Relaxed structures from a DFT study of Ag on Si's site in Si2ON2 (Cmc21)

They can include metastable forms and reference structures, such as a clean host or a free molecule. Learned potentials proposed many of the starting structures, and made any amorphous part.

A periodic cell (1 Ag, 64 N, 32 O and 63 Si atoms, atomic moments summing to 0.8 μB), relaxed in r2SCAN:
160
Lattice="-8.8846 0 9.712 8.8846 0 9.712 -8.8846 11.0019 0" pbc="T T T"
N -6.359 7.5 0.736
Si -1.59 4.664 2.438
Si -6.029 7.395 2.429
Si -7.374 10.13 2.425
Si -2.963 1.933 2.482
O -4.455 7.09 2.691
O -8.943 9.856 2.748
N 1.95 0.629 3.152
N -2.029 0.681 3.21
N -2.533 3.442 3.199
N -6.96 6.154 3.174
N -6.425 8.896 3.181
Si 1.569 0.784 4.829
Si -6.021 3.554 4.831
Si -6.028 9.042 4.849
Si -1.585 0.828 4.858
Si -2.878 3.591 4.875
Si -7.324 6.295 4.853
Si -1.574 6.337 4.862
Si -11.767 9.074 4.874
Si -2.879 9.091 4.885
O -0.001 1.125 5.064
O -4.457 3.906 5.105
O -8.89 6.636 5.112
O -4.46 9.389 5.106
N -6.338 2.02 5.554
N 2.506 2.012 5.597
N -2.463 2.093 5.625
N -6.968 4.775 5.595
N -1.957 4.835 5.624
N -6.379 7.525 5.603
N -2.489 7.581 5.627
N -10.853 10.326 5.627
N -6.966 10.277 5.598
Si -5.937 1.896 7.226
Si -2.806 1.942 7.297
Si 2.874 1.871 7.272
Si -7.331 4.625 7.27
Si 1.57 4.623 7.261
Si -1.565 4.689 7.292
Si -11.749 7.415 7.3
Si -6.019 7.384 7.28
Si -2.869 7.431 7.297
Si -7.327 10.136 7.273
Si -10.468 10.166 7.295
Si -1.563 10.188 7.333
O 4.451 1.553 7.536
O -4.373 1.657 7.523
O -8.905 4.309 7.535
O -0.001 4.335 7.52
O -4.44 7.088 7.535
O -8.899 9.816 7.527
N -6.764 0.554 7.818
N 1.936 0.641 8.032
N -6.402 3.376 8.01
N 2.481 3.379 8.022
N -6.95 6.136 8.024
N 1.952 6.122 8.023
N -6.406 8.893 8.027
N -1.92 0.679 8.053
N -2.451 3.441 8.062
N -10.822 6.179 8.058
N -1.939 6.194 8.052
N -11.407 8.933 8.054
N -2.502 8.943 8.064
Ag -7.716 0.88 9.506
Si -1.58 0.826 9.732
Si 1.564 0.792 9.705
Si -5.991 3.555 9.681
Si -2.857 3.586 9.722
Si 2.821 3.554 9.699
Si 5.918 3.615 9.73
Si -10.476 6.325 9.733
Si -7.33 6.284 9.699
Si -1.573 6.332 9.727
Si 1.555 6.284 9.689
Si -14.911 9.011 9.665
Si -6.04 9.037 9.7
Si -11.785 9.085 9.724
Si -2.898 9.064 9.732
Si 7.161 0.878 9.845
O -4.428 3.959 9.904
O 4.36 4.006 9.94
O -13.366 9.415 9.948
O -0.002 1.134 9.973
O -8.898 6.625 9.97
O 0.002 6.67 9.951
O -4.473 9.374 9.953
N -6.962 4.769 10.44
N -6.394 7.52 10.446
N -16.009 10.072 10.436
N 2.502 2.033 10.457
N -6.196 2.055 10.452
N -2.501 2.075 10.489
N 6.105 2.073 10.486
N -10.871 4.814 10.484
N -1.937 4.824 10.487
N 1.862 4.77 10.451
N -11.404 7.576 10.483
N -2.504 7.563 10.484
N -10.862 10.323 10.487
N -6.966 10.278 10.454
N -2.009 10.317 10.5
O -9.248 1.451 10.558
Si -6.005 1.874 12.127
Si 2.82 1.896 12.143
Si -7.327 4.615 12.117
Si 1.535 4.651 12.135
Si -6.024 7.371 12.117
Si -7.336 10.129 12.127
Si -2.871 1.916 12.166
Si -1.591 4.671 12.163
Si -11.767 7.425 12.16
Si -2.885 7.415 12.155
Si -10.471 10.166 12.157
Si -1.622 10.183 12.17
O -4.432 1.569 12.44
O -8.905 4.329 12.383
O -0.027 4.329 12.417
O -4.452 7.055 12.376
O -8.906 9.797 12.377
O 4.37 1.582 12.493
N 1.89 0.647 12.872
N -1.927 0.68 12.919
N -6.405 3.381 12.892
N -2.513 3.43 12.917
N 2.469 3.416 12.876
N -6.951 6.129 12.868
N -10.835 6.183 12.903
N -1.953 6.182 12.914
N -11.404 8.938 12.919
N -6.387 8.888 12.858
N -2.535 8.925 12.913
Si -7.316 6.277 14.54
Si -6.012 9.01 14.527
Si -1.563 0.83 14.597
Si 1.57 0.781 14.557
Si -6.024 3.529 14.557
Si -2.88 3.57 14.591
Si -1.581 6.324 14.586
O -4.457 3.87 14.826
O -8.879 6.637 14.807
O -4.46 9.379 14.822
O 0.012 1.138 14.85
N -6.993 10.223 15.245
N -6.959 4.767 15.301
N -1.968 4.82 15.346
N -6.359 7.496 15.287
N -2.491 7.572 15.344
N -2.48 2.072 15.361
N -10.846 10.336 15.37
Si -7.287 10.071 16.929
Si -2.861 1.92 17.033
Si -1.59 4.664 17.018
Si -5.998 7.342 16.961
O -4.428 7.039 17.235
O -8.87 9.849 17.25
N -6.387 8.836 17.709
N -1.894 0.712 17.833
N -2.542 3.443 17.781

A periodic cell (1 Ag, 64 N, 32 O and 63 Si atoms, charge -4, atomic moments summing to 0.6 μB), relaxed in r2SCAN:
160
Lattice="-8.8846 0 9.712 8.8846 0 9.712 -8.8846 11.0019 0" pbc="T T T"
N -6.325 7.528 0.73
O -1.008 1.149 1.853
Si -2.716 1.832 2.372
Si -1.557 4.644 2.414
Si -6.03 7.464 2.417
Si -7.359 10.204 2.389
Si -10.413 10.397 2.42
O -4.457 7.118 2.718
O -8.904 9.914 2.867
N 1.978 0.694 3.188
N -2.368 3.363 3.193
N -6.957 6.209 3.17
N -6.412 8.944 3.2
N -2.45 0.476 3.469
Si 1.506 0.834 4.812
Si -2.835 3.544 4.832
Si -5.979 3.606 4.823
Si -7.313 6.345 4.847
Si -11.728 9.105 4.817
Si -6.044 9.104 4.848
Si -1.69 0.776 4.92
Si -1.58 6.316 4.852
O -0.085 1.124 5.019
O -4.401 3.961 5.015
O -8.89 6.649 5.104
O -4.457 9.404 5.112
N -6.315 2.107 5.56
N 2.407 2.084 5.619
N -6.914 4.845 5.598
N -1.937 4.81 5.612
N -6.405 7.591 5.614
N -2.509 7.559 5.606
N -6.976 10.34 5.623
N -2.499 2.088 5.689
N -10.831 10.276 5.717
Si -6.061 1.92 7.288
Si -2.901 1.929 7.334
Si 2.832 1.941 7.272
Si -7.293 4.681 7.277
Si -1.582 4.667 7.285
Si 1.564 4.702 7.276
Si -11.768 7.431 7.283
Si -6.031 7.441 7.28
Si -2.88 7.423 7.284
Si -7.33 10.195 7.293
Si -1.579 10.189 7.307
Si -10.471 10.159 7.358
O 4.406 1.63 7.471
O -8.884 4.375 7.494
O -0.005 4.367 7.525
O -4.46 7.093 7.514
O -4.463 1.622 7.566
O -8.889 9.858 7.614
N -7.077 0.746 7.793
N 1.914 0.705 8.049
N 2.459 3.447 8.03
N -6.334 3.488 8.016
N -10.845 6.186 8.043
N -6.975 6.217 8.027
N -1.958 6.175 8.039
N 1.934 6.205 8.028
N -2.524 8.922 8.027
N -6.389 8.956 8.033
N -1.967 0.68 8.089
N -2.467 3.428 8.072
N -11.392 8.912 8.09
Si 1.561 0.856 9.725
Ag -8.089 1.258 9.734
Si -5.957 3.587 9.716
Si -2.862 3.613 9.732
Si 2.833 3.62 9.7
Si 5.917 3.59 9.679
Si -10.486 6.317 9.721
Si -7.328 6.338 9.706
Si -1.57 6.339 9.713
Si 1.573 6.356 9.707
Si -14.99 9.141 9.732
Si -11.81 9.077 9.747
Si -6.025 9.098 9.708
Si -2.867 9.081 9.712
Si -1.602 0.836 9.753
Si 7.356 0.911 9.842
O -4.391 4.089 9.896
O 4.372 4.095 9.883
O -0.003 6.704 9.933
O -4.457 9.392 9.942
O -0.02 1.161 9.99
O -8.909 6.655 9.958
O -13.367 9.415 9.965
N 6.084 2.06 10.33
N -2.526 7.547 10.45
N -1.969 10.29 10.447
N -2.53 2.087 10.498
N 2.495 2.102 10.454
N -6.188 2.162 10.494
N -10.859 4.801 10.461
N -1.882 4.817 10.477
N 1.857 4.821 10.451
N -6.909 4.86 10.452
N -11.409 7.561 10.488
N -6.41 7.592 10.454
N -15.977 10.197 10.49
N -10.849 10.316 10.494
N -6.946 10.344 10.464
Si -5.995 1.932 12.104
Si 2.921 1.967 12.132
Si -7.27 4.679 12.117
Si 1.552 4.698 12.136
Si -5.995 7.436 12.12
Si -2.838 7.471 12.142
Si -7.288 10.208 12.15
Si -2.889 1.928 12.178
Si -1.574 4.685 12.16
Si -11.771 7.412 12.16
Si -10.45 10.177 12.16
O -8.854 4.425 12.345
O 4.48 1.784 12.354
O -0.01 4.357 12.433
O -4.424 7.114 12.36
O -8.868 9.865 12.38
O -4.427 1.604 12.521
N -1.925 0.69 12.902
N 1.978 0.716 12.883
N -2.503 3.447 12.911
N -6.387 3.45 12.918
N 2.486 3.476 12.873
N -10.85 6.158 12.895
N -6.916 6.2 12.884
N -1.952 6.187 12.898
N -11.373 8.926 12.91
N -6.362 8.944 12.865
N -2.425 8.933 12.884
Si -6.004 9.084 14.548
Si -1.55 0.833 14.584
Si 1.618 0.845 14.586
Si -6.043 3.574 14.573
Si -2.882 3.575 14.588
Si -7.305 6.343 14.55
Si -1.584 6.345 14.568
Si -11.763 9.087 14.582
O 0.024 1.172 14.776
O -4.461 3.877 14.848
O -8.888 6.657 14.78
O -4.43 9.381 14.798
N -2.486 2.072 15.33
N -6.947 4.84 15.321
N -1.958 4.832 15.32
N -6.384 7.573 15.309
N -2.5 7.579 15.329
N -10.836 10.325 15.32
N -6.968 10.286 15.253
Si -2.874 1.902 17.017
Si -1.583 4.675 16.993
Si -6.03 7.47 16.997
Si -7.344 10.226 16.977
O -4.456 7.104 17.225
O -8.909 9.762 17.156
N -2.541 3.458 17.718
N -6.396 8.965 17.735
N -1.996 0.661 17.761

A periodic cell (1 Ag, 64 N, 32 O and 63 Si atoms, charge -5), relaxed in r2SCAN:
160
Lattice="-8.8846 0 9.712 8.8846 0 9.712 -8.8846 11.0019 0" pbc="T T T"
N -6.327 7.52 0.728
O -1.119 1.158 2.007
Si -2.736 1.805 2.4
Si -1.58 4.634 2.422
Si -6.047 7.471 2.416
Si -7.393 10.213 2.371
Si -10.45 10.449 2.444
O -4.473 7.126 2.724
O -8.931 9.938 2.877
N 1.969 0.694 3.18
N -2.393 3.365 3.212
N -6.972 6.212 3.17
N -6.441 8.946 3.199
N -2.58 0.431 3.547
Si 1.48 0.829 4.798
Si -2.844 3.548 4.845
Si -5.989 3.604 4.821
Si -7.326 6.344 4.847
Si -11.744 9.123 4.823
Si -6.061 9.106 4.843
Si -1.726 0.767 4.933
Si -1.596 6.321 4.857
Si -2.889 9.092 4.875
O -0.112 1.105 5.005
O -4.413 3.961 5.03
O -8.902 6.648 5.108
O -4.473 9.404 5.107
N -6.316 2.102 5.551
N 2.371 2.084 5.612
N -6.926 4.843 5.595
N -1.954 4.822 5.626
N -6.415 7.591 5.614
N -2.519 7.566 5.614
N -6.992 10.34 5.623
N -2.478 2.108 5.712
N -10.842 10.272 5.748
Si -6.03 1.914 7.276
Si -2.872 1.945 7.349
Si 2.804 1.943 7.264
Si -7.302 4.675 7.274
Si -1.588 4.683 7.294
Si 1.555 4.701 7.27
Si -11.773 7.432 7.29
Si -6.037 7.441 7.279
Si -2.884 7.438 7.297
Si -7.339 10.193 7.294
Si -1.593 10.213 7.313
O 4.374 1.653 7.45
Si -10.474 10.156 7.379
O -8.895 4.387 7.48
O -0.013 4.379 7.52
O -4.465 7.099 7.515
O -4.431 1.661 7.565
O -8.892 9.847 7.631
N -6.957 0.699 7.788
N 1.894 0.705 8.05
N 2.434 3.443 8.031
N -6.327 3.489 8.002
N -6.981 6.215 8.024
N -1.966 6.185 8.049
N 1.933 6.195 8.026
N -2.515 8.926 8.038
N -6.392 8.957 8.031
N -1.957 0.683 8.106
N -2.446 3.437 8.093
N -10.853 6.186 8.052
N -11.395 8.91 8.106
Si 1.551 0.852 9.729
Ag -8.069 1.414 9.662
Si -5.948 3.588 9.705
Si -2.864 3.63 9.742
Si 2.823 3.618 9.698
Si 5.908 3.571 9.693
Si -10.496 6.311 9.73
Si -7.334 6.333 9.703
Si -1.578 6.358 9.722
Si 1.569 6.353 9.704
Si -15.004 9.14 9.728
Si -6.017 9.098 9.707
Si -2.844 9.126 9.727
Si -1.612 0.841 9.771
Si -11.82 9.076 9.758
Si 7.461 1 9.869
O -4.389 4.128 9.88
O 4.358 4.096 9.876
O -0.005 6.708 9.928
O -4.453 9.398 9.938
O -0.028 1.157 10.012
O -8.916 6.651 9.961
O -13.377 9.408 9.961
N 6.068 2.058 10.358
N -6.913 4.854 10.446
N -6.413 7.589 10.448
N -2.54 2.098 10.509
N 2.478 2.102 10.454
N -6.113 2.153 10.475
N -10.883 4.806 10.472
N -1.887 4.834 10.487
N 1.842 4.817 10.451
N -11.414 7.562 10.498
N -2.523 7.57 10.458
N -15.982 10.191 10.484
N -10.866 10.321 10.506
N -6.951 10.338 10.464
N -1.959 10.333 10.464
Si -5.999 1.924 12.09
Si 2.899 1.969 12.136
Si -7.29 4.671 12.107
Si 1.537 4.701 12.136
Si -5.999 7.43 12.114
Si -2.842 7.482 12.147
Si -2.9 1.933 12.19
Si -1.587 4.695 12.169
Si -11.785 7.413 12.167
Si -10.461 10.179 12.17
Si -7.297 10.203 12.15
O 4.45 1.801 12.368
O -8.873 4.435 12.352
O -0.023 4.361 12.438
O -4.43 7.106 12.355
O -8.879 9.855 12.376
O -4.433 1.603 12.545
N -1.925 0.697 12.906
N 1.954 0.714 12.882
N -6.405 3.443 12.906
N -2.518 3.456 12.914
N 2.464 3.479 12.874
N -10.869 6.157 12.903
N -6.927 6.195 12.876
N -1.964 6.193 12.907
N -11.387 8.927 12.913
N -6.368 8.938 12.86
N -2.436 8.931 12.898
Si -7.318 6.337 14.542
Si -6.02 9.076 14.546
Si -1.56 0.838 14.594
Si 1.606 0.838 14.592
Si -6.065 3.566 14.561
Si -2.901 3.579 14.591
Si -1.6 6.352 14.578
O 0.016 1.181 14.787
O -4.484 3.876 14.839
O -8.901 6.658 14.776
O -4.45 9.369 14.818
N -7 10.267 15.236
N -2.506 2.078 15.324
N -6.964 4.835 15.313
N -1.981 4.838 15.327
N -6.393 7.56 15.303
N -2.507 7.589 15.339
N -10.837 10.321 15.31
Si -2.895 1.894 17.019
Si -1.6 4.668 17.002
Si -6.035 7.46 16.991
Si -7.34 10.22 16.977
O -4.461 7.098 17.224
O -8.915 9.796 17.154
N -2.059 0.651 17.742
N -2.564 3.457 17.722
N -6.412 8.941 17.732

A periodic cell (32 N, 16 O and 32 Si atoms), relaxed in HSE06:
80
Lattice="8.8846 -5.5009 0 -8.8846 -5.5009 0 0 -5.5009 -9.712" pbc="T T T"
O 0 -15.354 -9.471
O -4.442 -12.603 -9.471
O 4.443 -12.603 -9.471
O 0 -9.853 -9.471
N -2.491 -14.432 -8.955
N 2.492 -14.432 -8.956
N -6.934 -11.681 -8.955
N -1.951 -11.681 -8.956
N 1.951 -11.681 -8.956
N 6.934 -11.681 -8.956
N -2.492 -8.931 -8.955
N 2.492 -8.931 -8.956
Si -1.572 -11.829 -7.284
Si 1.572 -11.83 -7.285
Si -6.014 -9.079 -7.284
Si -2.871 -9.079 -7.284
Si 2.87 -9.079 -7.284
Si 6.014 -9.079 -7.284
Si -1.572 -6.329 -7.284
Si 1.572 -6.329 -7.284
O 0 -12.151 -7.043
O -4.443 -9.401 -7.043
O 4.442 -9.401 -7.043
O 0 -6.65 -7.043
N -2.492 -13.073 -6.528
N 2.492 -13.073 -6.527
N -6.935 -10.322 -6.528
N -1.95 -10.322 -6.527
N 1.95 -10.323 -6.528
N 6.934 -10.322 -6.527
N -2.492 -7.572 -6.528
N 2.492 -7.572 -6.527
Si -1.572 -10.174 -4.856
Si 1.572 -10.174 -4.856
Si -6.014 -7.424 -4.856
Si -2.871 -7.424 -4.856
Si 2.871 -7.424 -4.856
Si 6.014 -7.424 -4.856
Si -1.572 -4.673 -4.856
Si 1.572 -4.673 -4.856
O 0 -9.853 -4.614
O -4.442 -7.102 -4.614
O 4.442 -7.102 -4.614
O 0 -4.352 -4.614
N -1.95 -11.681 -4.1
N 1.951 -11.682 -4.099
N -6.393 -8.931 -4.1
N -2.492 -8.931 -4.1
N 2.492 -8.931 -4.1
N 6.393 -8.931 -4.099
N -1.95 -6.181 -4.1
N 1.951 -6.181 -4.099
Si -2.871 -9.079 -2.428
Si 2.871 -9.079 -2.428
Si -7.313 -6.328 -2.428
Si -1.572 -6.328 -2.428
Si 1.572 -6.328 -2.428
Si 7.313 -6.328 -2.428
Si -2.871 -3.578 -2.428
Si 2.87 -3.578 -2.428
O 0 -12.151 -2.187
O -4.443 -9.4 -2.187
O 4.442 -9.4 -2.187
O 0 -6.65 -2.187
N -1.951 -10.322 -1.671
N 1.95 -10.322 -1.672
N -6.393 -7.572 -1.671
N -2.492 -7.572 -1.672
N 2.492 -7.572 -1.671
N 6.393 -7.572 -1.672
N -1.95 -4.821 -1.671
N 1.95 -4.821 -1.672
Si -2.871 -7.424 0
Si 2.871 -7.424 0
Si -7.313 -4.673 0
Si -1.572 -4.673 0
Si 1.572 -4.673 0
Si 7.313 -4.673 0
Si -2.87 -1.923 0
Si 2.871 -1.923 0

A periodic cell (1 Ag, 32 N, 16 O and 31 Si atoms, net moment 1 μB), relaxed in HSE06:
80
Lattice="8.8846 -5.5009 0 -8.8846 -5.5009 0 0 -5.5009 -9.712" pbc="T T T"
Si -2.967 -12.848 -9.694
Si -1.557 -10.152 -9.687
Si -2.85 -7.396 -9.695
Si 7.185 -10.074 -9.565
O 4.457 -12.559 -9.549
O -4.534 -12.45 -9.51
O 0.027 -9.872 -9.465
N 1.942 -11.731 -9.001
N -6.193 -8.956 -9.011
N 2.538 -8.981 -8.999
N 1.703 -6.425 -9.027
O -0.316 -15.04 -8.892
N -1.99 -11.649 -8.931
N 6.884 -11.637 -8.908
N -2.462 -8.896 -8.93
N 6.123 -8.881 -8.932
Si 1.571 -11.875 -7.323
Si -1.569 -11.808 -7.269
Si -5.985 -9.124 -7.329
Si -2.851 -9.06 -7.259
Si 2.835 -9.093 -7.3
Si 1.499 -6.353 -7.311
Si 5.935 -9.023 -7.226
Si -1.619 -6.28 -7.245
O -0.003 -12.167 -7.068
O -4.415 -9.423 -7.023
O -0.059 -6.612 -6.963
O 4.385 -9.365 -6.928
N 2.505 -13.117 -6.574
N -6.916 -10.363 -6.591
N 1.928 -10.357 -6.575
N 2.44 -7.588 -6.564
N -2.503 -13.024 -6.496
N -1.908 -10.29 -6.502
N 6.86 -10.282 -6.496
N -2.512 -7.549 -6.5
Si 1.606 -10.214 -4.891
Si -5.991 -7.49 -4.912
Si 2.884 -7.445 -4.907
Si 1.583 -4.72 -4.913
Si -1.568 -4.633 -4.852
Si -1.529 -10.133 -4.831
Si -2.858 -7.397 -4.828
Si 6.034 -7.361 -4.82
O 0.022 -4.363 -4.669
O 0.051 -9.853 -4.595
O -4.441 -7.135 -4.603
O 4.444 -7.078 -4.632
N 1.937 -11.763 -4.194
N -6.345 -9.006 -4.156
N 2.58 -8.978 -4.175
N -2.417 -8.879 -4.056
N 6.474 -8.855 -4.075
N 1.928 -6.231 -4.145
N -1.974 -6.126 -4.075
N -1.951 -11.611 -4.04
Si 2.985 -9.094 -2.505
Si -7.241 -6.415 -2.517
Si 1.56 -6.382 -2.473
Si 2.916 -3.667 -2.483
Si -2.826 -9.048 -2.393
Si -1.581 -6.302 -2.411
Si 7.37 -6.257 -2.375
Si -2.765 -3.512 -2.411
O 0.062 -12.091 -2.193
O -4.391 -9.461 -2.214
O 4.551 -9.295 -2.201
O -0.014 -6.68 -2.205
N 2.191 -10.448 -1.882
N -6.379 -7.675 -1.739
N 2.477 -7.631 -1.724
N 1.973 -4.886 -1.709
N -1.898 -4.785 -1.652
N -1.856 -10.243 -1.58
N -2.534 -7.521 -1.642
N 6.485 -7.521 -1.631
Ag 1.178 -10.095 -0.265
Si 2.897 -7.444 -0.06
Si 2.842 -1.966 -0.072
Si 1.586 -4.721 -0.038

A periodic cell (1 Ag, 32 N, 16 O and 31 Si atoms, charge -1), relaxed in HSE06:
80
Lattice="8.8846 -5.5009 0 -8.8846 -5.5009 0 0 -5.5009 -9.712" pbc="T T T"
Si -2.991 -12.851 -9.687
Si -1.553 -10.149 -9.681
Si -2.849 -7.381 -9.694
O 4.476 -12.485 -9.59
Si 7.199 -10.073 -9.553
O -4.553 -12.466 -9.508
O 0.033 -9.878 -9.459
N 2.692 -14.415 -9.002
N 1.941 -11.738 -8.998
N 2.594 -9.033 -9.004
N 1.668 -6.457 -9.022
O -0.316 -15.046 -8.874
N -2.001 -11.647 -8.93
N 6.902 -11.64 -8.9
N -2.469 -8.891 -8.93
N 6.119 -8.885 -8.928
Si -5.979 -9.12 -7.364
Si 1.499 -6.358 -7.356
Si 1.579 -11.887 -7.325
Si -1.568 -11.806 -7.271
Si -2.856 -9.056 -7.255
Si 2.842 -9.104 -7.307
Si 5.934 -9.024 -7.223
Si -1.599 -6.276 -7.237
O -0.004 -12.163 -7.069
O -4.407 -9.416 -6.986
O 4.391 -9.364 -6.897
O -0.053 -6.589 -6.905
N 2.501 -13.122 -6.563
N -6.896 -10.371 -6.6
N 1.938 -10.369 -6.571
N 2.436 -7.6 -6.572
N -2.5 -13.022 -6.495
N -1.901 -10.286 -6.503
N 6.859 -10.28 -6.49
N -2.503 -7.545 -6.497
Si 1.62 -10.224 -4.887
Si -5.992 -7.501 -4.909
Si 2.877 -7.454 -4.92
Si 1.599 -4.729 -4.934
Si -1.557 -4.633 -4.852
Si -1.524 -10.133 -4.831
Si -2.853 -7.397 -4.826
Si 6.033 -7.362 -4.82
O 0.032 -4.37 -4.673
O 0.058 -9.867 -4.597
O -4.436 -7.148 -4.6
O 4.443 -7.089 -4.637
N 1.953 -11.767 -4.184
N 2.581 -8.982 -4.171
N -6.345 -9.014 -4.15
N 6.491 -8.85 -4.072
N 1.933 -6.235 -4.148
N -1.977 -6.121 -4.069
N -1.961 -11.606 -4.039
N -2.402 -8.875 -4.049
Si 2.983 -9.09 -2.494
Si -7.228 -6.409 -2.502
Si 1.574 -6.384 -2.473
Si 2.908 -3.662 -2.473
Si -2.826 -9.049 -2.387
Si -1.576 -6.304 -2.405
Si 7.377 -6.255 -2.375
Si -2.758 -3.511 -2.409
O 0.064 -12.094 -2.226
O -4.39 -9.461 -2.225
O 4.559 -9.295 -2.217
O -0.008 -6.685 -2.213
N 2.196 -10.443 -1.87
N -6.386 -7.679 -1.725
N 2.502 -7.617 -1.728
N 1.968 -4.886 -1.709
N -1.856 -10.244 -1.575
N -2.535 -7.52 -1.636
N 6.502 -7.524 -1.629
N -1.891 -4.785 -1.648
Ag 1.165 -10.095 -0.273
Si 2.918 -7.452 -0.043
Si 1.604 -4.729 -0.028
Si 2.79 -1.965 -0.033

A periodic cell (1 Ag, 32 N, 16 O and 31 Si atoms, charge -2, net moment 1 μB), relaxed in HSE06:
80
Lattice="8.8846 -5.5009 0 -8.8846 -5.5009 0 0 -5.5009 -9.712" pbc="T T T"
Si -3.017 -12.862 -9.692
Si -1.562 -10.155 -9.679
Si -2.849 -7.37 -9.698
O 4.492 -12.425 -9.614
Si 7.187 -10.05 -9.551
O -4.565 -12.433 -9.531
O 0.028 -9.89 -9.456
N 1.945 -11.743 -8.998
N 2.599 -9.027 -9.005
N -6.082 -8.913 -8.982
N 6.017 -8.909 -8.955
N 1.676 -6.447 -8.994
N -2.007 -11.661 -8.939
N 6.921 -11.641 -8.91
N -2.478 -8.89 -8.93
O -0.406 -14.953 -8.845
Si -5.941 -9.113 -7.362
Si 1.515 -6.339 -7.359
Si 1.591 -11.889 -7.324
Si -1.56 -11.82 -7.283
Si 2.83 -9.092 -7.304
Si -2.845 -9.058 -7.248
Si 5.915 -9.028 -7.244
Si -1.584 -6.262 -7.248
O 0.004 -12.168 -7.072
O -4.38 -9.421 -6.914
O 4.377 -9.352 -6.872
O -0.042 -6.554 -6.884
N 2.518 -13.118 -6.561
N -6.875 -10.358 -6.587
N 1.927 -10.361 -6.574
N 2.432 -7.591 -6.563
N -2.499 -13.03 -6.506
N -1.88 -10.294 -6.513
N 6.832 -10.283 -6.491
N -2.481 -7.543 -6.503
Si 1.628 -10.222 -4.881
Si -6 -7.495 -4.909
Si 2.876 -7.446 -4.921
Si 1.6 -4.721 -4.932
Si -1.567 -4.633 -4.859
Si -1.517 -10.136 -4.837
Si -2.852 -7.399 -4.836
Si 6.032 -7.364 -4.83
O 0.024 -4.371 -4.682
O 0.06 -9.858 -4.6
O -4.435 -7.151 -4.604
O 4.446 -7.073 -4.647
N 1.932 -11.777 -4.205
N 2.592 -8.967 -4.185
N -1.964 -11.607 -4.051
N -6.356 -9.003 -4.141
N -2.405 -8.879 -4.058
N 6.478 -8.854 -4.074
N 1.934 -6.226 -4.141
N -1.976 -6.125 -4.071
Si 2.949 -9.101 -2.494
Si -7.248 -6.375 -2.508
Si 1.585 -6.379 -2.462
Si 2.889 -3.637 -2.462
Si -2.835 -9.059 -2.394
Si -1.576 -6.308 -2.404
Si 7.369 -6.262 -2.38
Si -2.781 -3.518 -2.409
O 0.043 -12.141 -2.265
O -4.406 -9.445 -2.237
O 4.539 -9.308 -2.224
O -0.006 -6.675 -2.213
N 2.112 -10.406 -1.933
N -6.399 -7.654 -1.723
N 2.523 -7.601 -1.726
N 1.956 -4.872 -1.702
N -1.878 -10.255 -1.581
N -2.535 -7.529 -1.641
N 6.493 -7.535 -1.634
N -1.9 -4.789 -1.647
Ag 1.138 -10.04 -0.236
Si 2.945 -7.465 -0.029
Si 1.611 -4.728 -0.017
Si 2.767 -1.936 -0.023

A periodic cell (1 Ag, 32 N, 16 O and 31 Si atoms, charge -3), relaxed in HSE06:
80
Lattice="8.8846 -5.5009 0 -8.8846 -5.5009 0 0 -5.5009 -9.712" pbc="T T T"
Si -3.005 -12.895 -9.708
Si -1.569 -10.178 -9.689
Si -2.85 -7.389 -9.704
O 4.508 -12.397 -9.612
O -4.539 -12.442 -9.548
Si 7.249 -10.08 -9.54
O 0.018 -9.899 -9.468
N 1.963 -11.726 -8.993
N 2.589 -9.012 -9.005
N -6.029 -8.895 -8.974
N 6.017 -8.943 -8.996
N 1.734 -6.399 -8.974
N -1.988 -11.691 -8.948
N 6.946 -11.685 -8.924
N -2.495 -8.922 -8.941
O -0.509 -15.051 -8.549
Si -5.926 -9.102 -7.364
Si 1.537 -6.312 -7.368
Si 1.614 -11.871 -7.319
Si -1.543 -11.84 -7.292
Si -2.838 -9.071 -7.253
Si 2.835 -9.065 -7.305
Si 5.94 -9.054 -7.277
Si -1.552 -6.27 -7.263
O 0.025 -12.152 -7.076
O -4.369 -9.417 -6.888
O 4.388 -9.327 -6.908
O -0.019 -6.556 -6.869
N 2.528 -13.105 -6.556
N -6.858 -10.338 -6.571
N 1.949 -10.346 -6.565
N 2.441 -7.572 -6.553
N -2.463 -13.064 -6.517
N -1.886 -10.319 -6.523
N 6.781 -10.333 -6.474
N -2.446 -7.566 -6.508
Si 1.64 -10.206 -4.866
Si -6 -7.482 -4.904
Si 2.885 -7.427 -4.921
Si -1.582 -4.659 -4.863
Si 1.598 -4.705 -4.93
Si -1.516 -10.162 -4.847
Si -2.84 -7.423 -4.845
Si 6.039 -7.389 -4.847
O 4.462 -7.06 -4.668
O 0.01 -4.377 -4.693
O 0.057 -9.861 -4.628
O -4.422 -7.161 -4.619
N 1.945 -11.764 -4.203
N 2.597 -8.94 -4.191
N -1.955 -11.637 -4.064
N -6.376 -8.98 -4.13
N -2.41 -8.91 -4.067
N 6.451 -8.884 -4.08
N -1.964 -6.154 -4.07
N 1.953 -6.201 -4.132
Si 2.897 -9.095 -2.484
Si 1.61 -6.352 -2.454
Si -7.279 -6.329 -2.495
Si 2.879 -3.59 -2.453
Si -2.832 -9.083 -2.395
Si -1.563 -6.326 -2.407
Si 7.362 -6.293 -2.385
Si -2.825 -3.548 -2.415
O 0.024 -12.214 -2.29
O -4.416 -9.417 -2.245
O 4.498 -9.361 -2.227
O 0.015 -6.651 -2.213
N 1.944 -10.319 -1.992
N -6.39 -7.602 -1.719
N -2.507 -7.553 -1.651
N 2.564 -7.559 -1.729
N -1.924 -4.812 -1.655
N 1.955 -4.837 -1.698
N -1.904 -10.294 -1.59
N 6.462 -7.564 -1.649
Ag 0.981 -9.835 -0.219
Si 2.964 -7.457 -0.024
Si 1.613 -4.713 -0.012
Si 2.768 -1.899 -0.009
